Relaxed structures: SiO2

The outermost plane of O on both faces of a (10-11) film of SiO2 was replaced by S or Se. The film has 36 atoms in its cell. They relaxed, at the in-plane lattice that an earlier step gave it.

A (10-11) film of SiO2, about 14 Å thick, relaxed in PBEsol:
36
Lattice="4.9494 0 0 -2.4747 6.9275 0 0 0 25.528" pbc="T T F"
O 3.848 2.182 6.65
O 1.027 0.324 7.031
O 2.104 4.938 7.391
Si -0.053 1.563 7.58
Si -1.54 5.802 7.614
O 0.995 2.642 8.299
O -0.32 5.06 8.288
Si 1.093 4.214 8.473
O 4.38 0.647 8.931
O 1.699 4.54 9.944
Si 3.769 1.068 10.377
O 3.596 2.692 10.489
O 2.321 0.365 10.608
Si 2.688 3.903 11.079
O -0.164 0.532 11.535
O -1.302 5.121 11.561
Si -1.198 6.74 11.722
O 1.802 3.336 12.309
O 1.802 0.149 13.219
Si 1.277 3.672 13.806
O -0.164 2.953 13.993
O 1.172 5.291 13.967
Si 0.214 6.509 14.449
O 2.321 3.12 14.92
O 3.596 0.792 15.039
Si 3.769 2.416 15.151
O -0.776 5.873 15.584
O -0.569 2.837 16.597
Si -1.381 6.198 17.055
O 0.995 0.842 17.229
O 2.155 5.352 17.24
Si -0.053 1.921 17.948
Si 0.934 4.61 17.914
O -0.371 5.475 18.137
O 1.027 3.161 18.497
O 3.848 1.303 18.878

A (10-11) film of SiO2, about 14 Å thick, relaxed in r2SCAN:
36
Lattice="4.9494 0 0 -2.4747 6.9275 0 0 0 25.528" pbc="T T F"
O 3.995 2.13 6.618
O 1.008 0.17 7.146
O 2.199 4.731 7.353
Si -1.457 5.6 7.543
Si -0.033 1.459 7.631
O -0.218 4.908 8.195
O 1.047 2.495 8.363
Si 1.172 4.065 8.447
O 4.244 0.658 8.942
O 1.745 4.483 9.897
Si 3.694 1.042 10.399
O 2.246 0.358 10.642
O 3.571 2.658 10.564
Si 2.665 3.881 11.099
O 4.71 0.469 11.531
O -1.344 5.101 11.584
Si -1.267 6.716 11.741
O 1.72 3.357 12.294
O 1.72 0.128 13.234
Si 1.208 3.696 13.787
O 1.131 5.311 13.944
O -0.239 3.016 13.997
Si 0.19 6.531 14.429
O 2.246 3.127 14.885
O 3.571 0.826 14.964
Si 3.694 2.443 15.129
O -0.73 5.929 15.631
O -0.706 2.827 16.586
Si -1.302 6.347 17.081
O 1.047 0.99 17.165
O 2.257 5.505 17.333
Si -0.033 2.026 17.897
Si 1.017 4.812 17.985
O -0.275 5.681 18.175
O 1.008 3.314 18.382
O 3.995 1.355 18.91

A (10-11) film of SiO2, about 14 Å thick, with S for the outermost O, relaxed in PBEsol:
36
Lattice="4.9494 0 0 -2.4747 6.9275 0 0 0 25.2221" pbc="T T F"
S -0.823 2.686 5.997
O 0.982 0.001 6.907
Si -1.424 5.321 7.211
O 2.024 4.786 7.297
Si 0.129 1.426 7.407
O 1.117 2.452 8.256
O -0.353 4.876 8.326
Si 1.084 4.063 8.422
O 4.133 0.761 8.587
O 1.656 4.42 9.887
Si 3.695 1.028 10.127
O 2.278 0.277 10.349
O 3.566 2.628 10.418
Si 2.668 3.835 11.02
O 4.759 0.42 11.197
O -1.311 5.055 11.465
Si -1.221 6.681 11.488
O 1.788 3.288 12.267
O 1.788 0.197 12.955
Si 1.254 3.731 13.734
O 1.164 5.357 13.757
O -0.19 3.065 14.025
Si 0.194 6.578 14.202
O 3.566 0.857 14.804
O 2.278 3.208 14.874
Si 3.695 2.457 15.095
O -0.818 5.992 15.335
O -0.817 2.723 16.635
Si -1.391 6.349 16.8
O 2.122 5.536 16.896
O 1.117 1.033 16.966
Si 0.129 2.059 17.816
O -0.451 5.626 17.925
Si 1.051 5.091 18.011
O 0.982 3.484 18.315
S 4.126 0.798 19.225

A (10-11) film of SiO2, about 14 Å thick, with S for the outermost O, relaxed in r2SCAN:
36
Lattice="4.9494 0 0 -2.4747 6.9275 0 0 0 25.2221" pbc="T T F"
S -0.843 2.564 5.991
O 1.003 0.034 6.965
O 2.054 4.785 7.321
Si -1.439 5.396 7.284
Si 0.106 1.436 7.423
O 1.096 2.464 8.266
O -0.332 4.868 8.295
Si 1.096 4.06 8.424
O 4.152 0.756 8.628
O 1.667 4.42 9.881
Si 3.694 1.029 10.15
O 2.28 0.283 10.377
O 3.554 2.625 10.432
Si 2.667 3.839 11.019
O 4.759 0.426 11.216
O -1.322 5.064 11.453
Si -1.227 6.684 11.498
O 1.782 3.308 12.258
O 1.782 0.177 12.964
Si 1.248 3.729 13.724
O 1.152 5.349 13.769
O -0.191 3.058 14.006
Si 0.193 6.573 14.203
O 3.554 0.86 14.79
O 2.28 3.202 14.845
Si 3.694 2.455 15.072
O -0.808 5.992 15.341
O -0.798 2.729 16.594
Si -1.379 6.352 16.798
O 2.143 5.545 16.928
O 1.096 1.021 16.957
Si 0.106 2.049 17.799
Si 1.036 5.017 17.938
O -0.421 5.627 17.901
O 1.003 3.451 18.257
S 4.106 0.921 19.231

A (10-11) film of SiO2, about 14 Å thick, with Se for the outermost O, relaxed in PBEsol:
36
Lattice="4.9494 0 0 -2.4747 6.9275 0 0 0 25.2221" pbc="T T F"
Se -0.836 2.968 5.836
O -1.481 6.902 6.867
Si -1.399 5.224 7.14
Si 0.196 1.4 7.388
O 1.999 4.871 7.394
O 1.146 2.474 8.2
O -0.396 4.849 8.368
O 4.111 0.831 8.525
Si 1.061 4.089 8.461
O 1.583 4.358 9.962
Si 3.696 1.031 10.086
O 2.297 0.242 10.283
O 3.546 2.613 10.433
O 4.786 0.412 11.119
Si 2.654 3.815 11.053
Si -1.201 6.667 11.433
O -1.317 5.045 11.453
O 1.827 3.274 12.338
O 1.827 0.211 12.884
Si 1.274 3.746 13.789
O 1.158 5.367 13.77
O -0.164 3.072 14.103
Si 0.179 6.597 14.169
O 3.546 0.872 14.789
O 2.297 3.242 14.939
Si 3.696 2.454 15.136
O -0.892 6.054 15.26
O -0.838 2.654 16.697
Si -1.414 6.323 16.761
O 2.078 5.563 16.854
O 1.146 1.011 17.022
Si 0.196 2.085 17.834
O -0.475 5.541 17.828
Si 1.076 5.188 18.082
O 0.993 3.51 18.355
Se 4.113 0.516 19.386

A (10-11) film of SiO2, about 14 Å thick, with Se for the outermost O, relaxed in r2SCAN:
36
Lattice="4.9494 0 0 -2.4747 6.9275 0 0 0 25.2221" pbc="T T F"
Se -0.847 2.929 5.853
O -1.484 6.907 6.904
Si -1.399 5.243 7.172
Si 0.191 1.405 7.406
O 2.018 4.865 7.434
O 1.128 2.485 8.211
O -0.381 4.853 8.368
O 4.116 0.84 8.546
Si 1.065 4.09 8.481
O 1.584 4.345 9.977
Si 3.695 1.029 10.098
O 2.304 0.24 10.296
O 3.533 2.603 10.453
O 4.792 0.409 11.115
Si 2.654 3.812 11.063
O -1.325 5.047 11.443
Si -1.202 6.662 11.429
O 1.831 3.289 12.348
O 1.831 0.196 12.874
Si 1.272 3.75 13.793
O 1.149 5.365 13.779
O -0.158 3.075 14.107
Si 0.18 6.6 14.159
O 3.533 0.882 14.769
O 2.304 3.245 14.926
Si 3.695 2.456 15.124
O -0.891 6.068 15.246
O -0.833 2.645 16.677
Si -1.41 6.322 16.741
O 2.094 5.559 16.854
O 1.128 1 17.011
Si 0.191 2.08 17.816
O -0.456 5.547 17.788
Si 1.076 5.169 18.05
O 0.991 3.506 18.318
Se 4.102 0.556 19.369
